Relaxed structures: CdSb2O6

One point defect at a time was put into CdSb2O6: O vacancy; Sb vacancy; H interstitial. The perfect cell has 27 atoms. Its lattice was held, and the atoms relaxed.

A neutral O vacancy in CdSb2O6 (P-31m), 27-atom cell, relaxed in PBEsol (VASP):
26
Lattice="-2.6399 4.5725 4.8133 -2.6399 -4.5725 4.8133 5.2799 0 4.8133" pbc="T T T"
O -1.684 -2.917 3.498
O 0.962 -1.646 3.477
O -1.906 0.011 3.477
O 3.336 0.002 3.498
O -1.667 2.89 3.498
Cd -0.03 -0.052 4.849
O -0.948 -1.641 6.031
O 1.925 0 6.117
O -0.962 1.668 6.117
O 1.664 2.882 6.067
O 1.624 -2.899 6.171
O -3.323 -0.043 6.171
Sb 2.63 -1.53 7.232
Sb -2.64 1.513 7.232
Sb 2.651 1.531 7.195
Sb 0.001 3.061 7.195
Sb -0.063 -3.005 7.25
Sb -2.571 -1.557 7.25
O 0.959 -1.622 8.337
O -1.884 0.019 8.337
O 0.978 1.694 8.291
Cd 2.622 4.542 9.61
Cd 0.035 0.061 9.668
O 1.653 2.863 10.935
O 1.704 -2.932 10.951
O -3.391 0.01 10.951

A neutral Sb vacancy in CdSb2O6 (P-31m), 27-atom cell, spin-polarized, relaxed in PBEsol (VASP):
{"group": "R32", "cell": {"a": 9.145, "c": 14.44}, "sites": [["Cd", "9d", 0, 0.3219, 0], ["O", "18f", 0.0796, 0.8708, 0.9056], ["O", "18f", 0.0866, 0.8727, 0.2489], ["O", "18f", 0.0954, 0.2183, 0.5655], ["Sb", "6c", 0, 0, 0.1734], ["Sb", "9e", 0, 0.6828, 0.5]]}

A neutral H interstitial in CdSb2O6 (P-31m), 27-atom cell, relaxed in PBEsol (VASP):
28
Lattice="-2.6399 4.5725 4.8133 -2.6399 -4.5725 4.8133 5.2799 0 4.8133" pbc="T T T"
O 0.934 -1.611 3.492
O -1.929 0 3.547
O 3.266 0 3.485
O 0.934 1.611 3.492
O -1.712 -2.909 3.554
O -1.712 2.909 3.554
Cd 5.114 0 4.806
Cd -0.012 0 4.857
O 1.661 -2.898 6.161
O -0.979 -1.611 6.202
O -3.347 0 6.192
O 1.915 0 6.163
O -0.979 1.611 6.202
O 1.661 2.898 6.161
Sb -0.002 -2.988 7.267
Sb -2.675 -1.534 7.275
Sb 2.633 -1.513 7.265
Sb -2.675 1.534 7.275
Sb 2.633 1.513 7.265
Sb -0.002 2.988 7.267
O 0.962 -1.653 8.378
O 0.962 1.653 8.378
O -2.039 0 8.503
Cd 0.059 0 9.697
H -2.762 0 9.87
O -3.294 0 10.782
O 1.657 -2.903 10.972
O 1.657 2.903 10.972
